Relaxed structures: Y2PdGe

Films of Y2PdGe were cut with (001), (010), (100) or (110) faces. Each has the bulk's composition, and bare surfaces. Indices refer to the conventional cell of the ordered crystal (P21/m). The in-plane lattice was held at the bulk's, and all atoms relaxed.

The (001) surface of Y2PdGe (P21/m), 14.5 Å film, relaxed in r2SCAN:
16
Lattice="5.8392 0 0 0 4.3092 0 0 0 26.2673" pbc="T T F"
Y 4.257 1.077 6.599
Ge 1.375 1.077 7.351
Pd 3.017 3.232 7.802
Y 0.093 3.232 8.994
Y 3 1.077 9.926
Pd 0.116 1.077 11.002
Ge 1.78 3.232 11.621
Y 4.665 3.232 12.544
Y 1.582 1.077 13.723
Ge 4.466 1.077 14.647
Pd 0.291 3.232 15.265
Y 3.247 3.232 16.341
Y 0.315 1.077 17.273
Pd 3.23 1.077 18.465
Ge 4.872 3.232 18.916
Y 1.99 3.232 19.669

The (001) surface of Y2PdGe (P21/m), 14.5 Å film, relaxed in PBEsol:
16
Lattice="5.7729 0 0 0 4.2646 0 0 0 26.2673" pbc="T T F"
Y 4.249 1.066 6.664
Ge 1.39 1.066 7.414
Pd 2.992 3.198 7.863
Y 0.111 3.198 9.035
Y 3.014 1.066 9.972
Pd 0.161 1.066 11.022
Ge 1.769 3.198 11.633
Y 4.615 3.198 12.552
Y 1.561 1.066 13.715
Ge 4.407 1.066 14.635
Pd 0.242 3.198 15.245
Y 3.162 3.198 16.295
Y 0.292 1.066 17.233
Pd 3.184 1.066 18.404
Ge 4.786 3.198 18.853
Y 1.927 3.198 19.604

The (010) surface of Y2PdGe (P21/m), 12.8 Å film, relaxed in r2SCAN:
24
Lattice="7.7892 0.0163 0 -2.017 5.4798 0 0 0 23.6611" pbc="T T F"
Ge 4.857 3.743 6.428
Y 6.698 1.316 6.593
Y 2.968 1.435 6.555
Pd 0.926 3.708 6.621
Ge 0.939 1.812 8.627
Pd 4.837 1.95 8.571
Y -0.954 4.305 8.608
Y 2.816 4.334 8.596
Ge 4.82 3.675 10.744
Y 2.97 1.23 10.757
Y 6.704 1.245 10.777
Pd 0.943 3.563 10.765
Ge 0.952 1.821 12.917
Pd 4.829 1.933 12.896
Y -0.932 4.251 12.884
Y 2.802 4.266 12.904
Ge 4.833 3.685 15.034
Y 2.956 1.163 15.065
Y 6.726 1.192 15.053
Pd 0.935 3.546 15.09
Pd 4.846 1.788 17.04
Y 2.805 4.061 17.106
Y -0.925 4.18 17.068
Ge 0.915 1.754 17.233

The (010) surface of Y2PdGe (P21/m), 12.8 Å film, relaxed in PBEsol:
24
Lattice="7.7146 0 0 -2.009 5.412 0 0 0 23.6611" pbc="T T F"
Ge 4.796 3.685 6.473
Y 6.643 1.282 6.632
Y 2.927 1.369 6.596
Pd 0.916 3.604 6.675
Pd 4.779 1.927 8.598
Y -0.953 4.254 8.646
Y 2.79 4.282 8.626
Ge 0.93 1.796 8.665
Y 2.937 1.187 10.767
Y 6.635 1.211 10.789
Pd 0.939 3.486 10.775
Ge 4.761 3.613 10.754
Ge 0.945 1.799 12.907
Pd 4.767 1.926 12.886
Y -0.929 4.201 12.872
Y 2.768 4.225 12.894
Y 2.916 1.13 15.035
Y 6.659 1.158 15.015
Ge 4.776 3.616 14.996
Pd 0.926 3.485 15.063
Pd 4.79 1.808 16.986
Y -0.937 4.13 17.029
Y 2.778 4.043 17.065
Ge 0.909 1.727 17.188

The (100) surface of Y2PdGe (P21/m), 10.8 Å film, relaxed in r2SCAN:
16
Lattice="4.3092 0 0 0 7.7892 0 0 0 21.4546" pbc="T T F"
Y 3.232 2.981 6.515
Y 3.232 6.669 6.538
Ge 1.077 0.929 6.956
Pd 1.077 4.821 7.276
Pd 3.232 0.931 8.77
Ge 3.232 4.817 8.94
Y 1.077 2.769 9.494
Y 1.077 6.867 9.502
Y 3.232 0.963 11.961
Y 3.232 4.655 11.952
Ge 1.077 6.705 12.515
Pd 1.077 2.801 12.685
Pd 3.232 6.701 14.179
Ge 3.232 2.803 14.498
Y 1.077 0.751 14.94
Y 1.077 4.852 14.916

The (100) surface of Y2PdGe (P21/m), 10.8 Å film, relaxed in PBEsol:
16
Lattice="4.2646 0 0 0 7.7146 0 0 0 21.4546" pbc="T T F"
Y 3.198 2.965 6.561
Y 3.198 6.616 6.594
Ge 1.066 0.939 6.998
Pd 1.066 4.778 7.338
Pd 3.198 0.938 8.763
Ge 3.198 4.776 8.966
Y 1.066 2.75 9.525
Y 1.066 6.81 9.518
Y 3.198 0.946 11.929
Y 3.198 4.601 11.936
Ge 1.066 6.635 12.489
Pd 1.066 2.758 12.692
Pd 3.198 6.633 14.117
Ge 3.198 2.758 14.456
Y 1.066 0.732 14.894
Y 1.066 4.795 14.861

The (110) surface of Y2PdGe (P21/m), 10.0 Å film, relaxed in r2SCAN:
24
Lattice="7.7892 0.0128 0 -2.017 6.9712 0 0 0 22.5297" pbc="T T F"
Ge 4.875 6.098 6.561
Pd 0.899 6.031 6.796
Y 4.903 0.952 7.714
Y 1.012 0.971 7.812
Y 3 4.398 8.013
Y -1.097 4.421 8.141
Ge 0.986 6.145 9.34
Pd 4.83 6.184 9.322
Pd 2.992 1.883 9.783
Ge 6.843 1.949 9.808
Y 1.097 3.705 11.15
Y 4.813 3.707 11.159
Y 0.938 0.01 11.38
Y 5.011 0.021 11.37
Ge 2.98 1.778 12.722
Pd 6.832 1.844 12.747
Ge -0.969 4.541 13.19
Pd 2.977 4.515 13.208
Y 1.114 6.265 14.388
Y 4.807 6.3 14.517
Y 1.022 2.744 14.717
Y 4.921 2.776 14.816
Pd -0.882 4.655 15.734
Ge 2.932 4.601 15.969

The (110) surface of Y2PdGe (P21/m), 10.0 Å film, relaxed in PBEsol:
24
Lattice="7.7146 0 0 -2.009 6.8904 0 0 0 22.5297" pbc="T T F"
Ge 4.804 5.999 6.592
Pd 0.881 5.951 6.842
Y 4.833 0.931 7.755
Y 1.007 0.943 7.852
Y 2.939 4.313 8.055
Y -1.09 4.345 8.165
Pd 4.758 6.109 9.318
Ge 0.956 6.059 9.383
Pd 2.965 1.829 9.836
Ge 6.771 1.896 9.844
Y 1.082 3.661 11.149
Y 4.769 3.67 11.141
Y 0.927 0.006 11.38
Y 2.946 6.887 11.388
Ge 2.953 1.771 12.686
Pd 6.758 1.838 12.694
Ge -0.956 4.498 13.147
Pd 2.957 4.448 13.212
Y 1.09 6.212 14.365
Y 4.776 6.244 14.475
Y 1.002 2.724 14.677
Y 4.891 2.736 14.775
Pd -0.881 4.606 15.688
Ge 2.911 4.558 15.938
